Relaxed structures: CeNi2Si2

One point defect at a time was put into CeNi2Si2: Si vacancy; Ce-on-Ni antisite; Ce vacancy. The perfect cell has 25 atoms. Its lattice was held, and the atoms relaxed.

CeNi2Si2 (I4/mmm), relaxed in r2SCAN (our DFT code):
{"group": "I4/mmm", "cell": {"a": 4.017, "c": 9.47}, "sites": [["Ce", "2a", 0, 0, 0], ["Ni", "4d", 0, 0.5, 0.25], ["Si", "4e", 0, 0, 0.371]]}

CeNi2Si2 (I4/mmm), relaxed in SG4 (VASP):
{"group": "I4/mmm", "cell": {"a": 3.987, "c": 9.424}, "sites": [["Ce", "2a", 0, 0, 0], ["Ni", "4d", 0, 0.5, 0.25], ["Si", "4e", 0, 0, 0.3724]]}

CeNi2Si2 (I4/mmm), relaxed in r2SCAN+rVV10 (our DFT code):
{"group": "I4/mmm", "cell": {"a": 4.005, "c": 9.448}, "sites": [["Ce", "2a", 0, 0, 0], ["Ni", "4d", 0, 0.5, 0.25], ["Si", "4e", 0, 0, 0.3712]]}

A neutral Si vacancy in CeNi2Si2 (I4/mmm), 25-atom cell, relaxed in r2SCAN (our DFT code):
{"group": "I4", "cell": {"a": 8.982, "c": 9.47}, "sites": [["Ce", "2a", 0, 0, 0.1905], ["Ce", "8c", 0.0973, 0.7087, 0.7042], ["Ni", "4b", 0, 0.5, 0.4474], ["Ni", "8c", 0.1028, 0.1949, 0.447], ["Ni", "8c", 0.1119, 0.2265, 0.9622], ["Si", "2a", 0, 0, 0.5673], ["Si", "8c", 0.0914, 0.702, 0.3241], ["Si", "8c", 0.1013, 0.6984, 0.0673]]}

A neutral Si vacancy in CeNi2Si2 (I4/mmm), 25-atom cell, relaxed in PBEsol (our DFT code):
{"group": "I4", "cell": {"a": 8.918, "c": 9.433}, "sites": [["Ce", "2a", 0, 0, 0.1968], ["Ce", "8c", 0.0979, 0.7069, 0.7025], ["Ni", "4b", 0, 0.5, 0.4506], ["Ni", "8c", 0.101, 0.2005, 0.9514], ["Ni", "8c", 0.1013, 0.2021, 0.4489], ["Si", "2a", 0, 0, 0.5623], ["Si", "8c", 0.0984, 0.6997, 0.0719], ["Si", "8c", 0.0992, 0.6995, 0.3283]]}

A neutral Si vacancy in CeNi2Si2 (I4/mmm), 25-atom cell, relaxed in SG4 (VASP):
{"group": "I4", "cell": {"a": 8.914, "c": 9.424}, "sites": [["Ce", "2a", 0, 0, 0.1978], ["Ce", "8c", 0.0981, 0.7062, 0.7021], ["Ni", "4b", 0, 0.5, 0.4507], ["Ni", "8c", 0.1002, 0.1989, 0.9507], ["Ni", "8c", 0.101, 0.2023, 0.4491], ["Si", "2a", 0, 0, 0.5633], ["Si", "8c", 0.0984, 0.6998, 0.0725], ["Si", "8c", 0.0997, 0.6994, 0.328]]}

A neutral Si vacancy in CeNi2Si2 (I4/mmm), 25-atom cell, relaxed in r2SCAN+rVV10 (our DFT code):
{"group": "I4", "cell": {"a": 8.954, "c": 9.448}, "sites": [["Ce", "2a", 0, 0, 0.1931], ["Ce", "8c", 0.0974, 0.7083, 0.7036], ["Ni", "4b", 0, 0.5, 0.4489], ["Ni", "8c", 0.1026, 0.1981, 0.4477], ["Ni", "8c", 0.1075, 0.2161, 0.9576], ["Si", "2a", 0, 0, 0.5644], ["Si", "8c", 0.0944, 0.7009, 0.3259], ["Si", "8c", 0.1, 0.6989, 0.0693]]}

A neutral Ce-on-Ni antisite in CeNi2Si2 (I4/mmm), 25-atom cell, relaxed in r2SCAN (our DFT code):
{"group": "I-4", "cell": {"a": 8.982, "c": 9.47}, "sites": [["Ce", "2b", 0, 0, 0.5], ["Ce", "2d", 0, 0.5, 0.75], ["Ce", "8g", 0.0929, 0.6917, 0.9973], ["Ni", "2c", 0, 0.5, 0.25], ["Ni", "8g", 0.0878, 0.2014, 0.2449], ["Ni", "8g", 0.0979, 0.1982, 0.756], ["Si", "4e", 0, 0, 0.1259], ["Si", "8g", 0.1053, 0.7021, 0.3641], ["Si", "8g", 0.1177, 0.7301, 0.6125]]}

A neutral Ce-on-Ni antisite in CeNi2Si2 (I4/mmm), 25-atom cell, relaxed in PBEsol (our DFT code):
{"group": "I-4", "cell": {"a": 8.918, "c": 9.433}, "sites": [["Ce", "2b", 0, 0, 0.5], ["Ce", "2d", 0, 0.5, 0.75], ["Ce", "8g", 0.0927, 0.6911, 0.9958], ["Ni", "2c", 0, 0.5, 0.25], ["Ni", "8g", 0.0877, 0.2015, 0.2441], ["Ni", "8g", 0.0976, 0.1983, 0.7556], ["Si", "4e", 0, 0, 0.1251], ["Si", "8g", 0.1048, 0.702, 0.3651], ["Si", "8g", 0.1182, 0.7304, 0.6129]]}

A neutral Ce-on-Ni antisite in CeNi2Si2 (I4/mmm), 25-atom cell, relaxed in SG4 (VASP):
{"group": "I-4", "cell": {"a": 8.914, "c": 9.424}, "sites": [["Ce", "2b", 0, 0, 0.5], ["Ce", "2d", 0, 0.5, 0.75], ["Ce", "8g", 0.0928, 0.6914, 0.9965], ["Ni", "2c", 0, 0.5, 0.25], ["Ni", "8g", 0.0892, 0.201, 0.2441], ["Ni", "8g", 0.0975, 0.1987, 0.7555], ["Si", "4e", 0, 0, 0.1247], ["Si", "8g", 0.1042, 0.7022, 0.3651], ["Si", "8g", 0.1175, 0.7297, 0.6119]]}

A neutral Ce-on-Ni antisite in CeNi2Si2 (I4/mmm), 25-atom cell, relaxed in r2SCAN+rVV10 (our DFT code):
{"group": "I-4", "cell": {"a": 8.954, "c": 9.448}, "sites": [["Ce", "2b", 0, 0, 0.5], ["Ce", "2d", 0, 0.5, 0.75], ["Ce", "8g", 0.0928, 0.6914, 0.9969], ["Ni", "2c", 0, 0.5, 0.25], ["Ni", "8g", 0.088, 0.2014, 0.2447], ["Ni", "8g", 0.098, 0.1982, 0.756], ["Si", "4e", 0, 0, 0.1257], ["Si", "8g", 0.1051, 0.7021, 0.3643], ["Si", "8g", 0.1178, 0.7302, 0.6125]]}

A neutral Ce vacancy in CeNi2Si2 (I4/mmm), 25-atom cell, relaxed in r2SCAN (our DFT code):
{"group": "I4/m", "cell": {"a": 8.982, "c": 9.47}, "sites": [["Ce", "8h", 0.0981, 0.6982, 0.5], ["Ni", "4d", 0, 0.5, 0.25], ["Ni", "16i", 0.1017, 0.2029, 0.2518], ["Si", "4e", 0, 0, 0.3706], ["Si", "16i", 0.0985, 0.7044, 0.13]]}

A neutral Ce vacancy in CeNi2Si2 (I4/mmm), 25-atom cell, relaxed in PBEsol (our DFT code):
{"group": "I4/m", "cell": {"a": 8.918, "c": 9.433}, "sites": [["Ce", "8h", 0.0974, 0.6984, 0.5], ["Ni", "4d", 0, 0.5, 0.25], ["Ni", "16i", 0.1019, 0.2029, 0.2522], ["Si", "4e", 0, 0, 0.3712], ["Si", "16i", 0.0982, 0.7048, 0.1292]]}

A neutral Ce vacancy in CeNi2Si2 (I4/mmm), 25-atom cell, relaxed in SG4 (VASP):
{"group": "I4/m", "cell": {"a": 8.914, "c": 9.424}, "sites": [["Ce", "8h", 0.0976, 0.6985, 0.5], ["Ni", "4d", 0, 0.5, 0.25], ["Ni", "16i", 0.1017, 0.2025, 0.2519], ["Si", "4e", 0, 0, 0.3719], ["Si", "16i", 0.0984, 0.7044, 0.1287]]}

A neutral Ce vacancy in CeNi2Si2 (I4/mmm), 25-atom cell, relaxed in r2SCAN+rVV10 (our DFT code):
{"group": "I4/m", "cell": {"a": 8.954, "c": 9.448}, "sites": [["Ce", "8h", 0.0979, 0.6982, 0.5], ["Ni", "4d", 0, 0.5, 0.25], ["Ni", "16i", 0.1018, 0.203, 0.2521], ["Si", "4e", 0, 0, 0.3707], ["Si", "16i", 0.0983, 0.7049, 0.1297]]}
